Trigonal Cd3HgSSe3 from first principles

Cd3HgSSe3 was built from Cd3HgSTe3 (R3m; itself made from CdTe by substitution) by replacing Te by Se.

Structure relaxed by PBEsol in our DFT code. Also run on that structure: the hybrid HSE06@PBE (GPAW). Relaxed separately: the machine-learned potential PET-OMat-S+D3(BJ).

Computing times, on virtual CPUs of a shared Intel Xeon (Granite Rapids) server
Method | k-points | One run
PBEsol (our DFT code) | 4×4×4 | 43 s on 1 CPU
HSE06@PBE (GPAW) | 3×3×3 | not given
PET-OMat-S+D3(BJ) | n/a | 1.1 s on 1 CPU
One run is the wall time to compute the 8-atom cell from scratch, at fixed geometry with those k-points, plus any analysis of its bands, orbitals and charges, which differs between methods.

Spin-orbit coupling is left out of the properties listed below, though the crystal holds Hg. The formation energy's elemental references include the S8 molecule.

The crystal is trigonal (R3m). Its primitive cell in POSCAR format:
Cd3HgSSe3
1.0
4.2641 2.4619 3.4805
-4.2641 2.4619 3.4805
0 -4.9238 3.4805
S Cd Se Hg
1 3 3 1
Direct
0.7508 0.7508 0.7508
0.5077 0.9937 0.9937
0.9937 0.5077 0.9937
0.9937 0.9937 0.5077
0.2485 0.7528 0.2485
0.7528 0.2485 0.2485
0.2485 0.2485 0.7528
0.5044 0.5044 0.5044

Band gap (eV): PBEsol gives 0.18, HSE06@PBE gives 1.09
Formation energy (eV/atom): PBEsol gives −0.485, PET-OMat-S+D3(BJ) gives −0.472
Volume per atom (Å³): PBEsol gives 27.40, PET-OMat-S+D3(BJ) gives 27.98
Bulk modulus (GPa): PBEsol gives 54, PET-OMat-S+D3(BJ) gives 51
Shear modulus (GPa): PBEsol gives 15, PET-OMat-S+D3(BJ) gives 14
Debye temperature from elasticity (K): PBEsol gives 177, PET-OMat-S+D3(BJ) gives 168

The PBEsol gap is so narrow that the bands may be crossed or inverted. The force field Stillinger-Weber disagrees on the Debye temperature from elasticity, giving 242 K.

At 0 K, PBEsol finds no imaginary vibration at the zone centre.